Relaxed structures: CaFeO2

In CaFeO2, every Ca atom was replaced by Mg, Zn, Sr or Pb. Each began in the structure of CaFeO2, and the atoms and the lattice relaxed within its symmetry.

ZnFeO2 (P4/mmm), spin-polarized, unstable to distortion according to a learned potential, relaxed in PBE (Quantum ESPRESSO):
{"group": "P4/mmm", "cell": {"a": 3.814, "c": 2.875}, "sites": [["Fe", "1a", 0, 0, 0], ["O", "2f", 0, 0.5, 0], ["Zn", "1d", 0.5, 0.5, 0.5]]}

SrFeO2 (P4/mmm), spin-polarized, relaxed in PBE (Quantum ESPRESSO):
{"group": "P4/mmm", "cell": {"a": 3.918, "c": 3.519}, "sites": [["Fe", "1a", 0, 0, 0], ["O", "2f", 0, 0.5, 0], ["Sr", "1d", 0.5, 0.5, 0.5]]}

PbFeO2 (P4/mmm), spin-polarized, unstable to distortion according to a learned potential, relaxed in PBE (Quantum ESPRESSO):
{"group": "P4/mmm", "cell": {"a": 3.902, "c": 3.756}, "sites": [["Fe", "1a", 0, 0, 0], ["O", "2f", 0, 0.5, 0], ["Pb", "1d", 0.5, 0.5, 0.5]]}

SrFeO2 (P4/mmm), held on the lattice of CaFeO2, spin-polarized, relaxed in PBE (Quantum ESPRESSO):
{"group": "P4/mmm", "cell": {"a": 3.858, "c": 3.21}, "sites": [["Fe", "1a", 0, 0, 0], ["O", "2f", 0, 0.5, 0], ["Sr", "1d", 0.5, 0.5, 0.5]]}
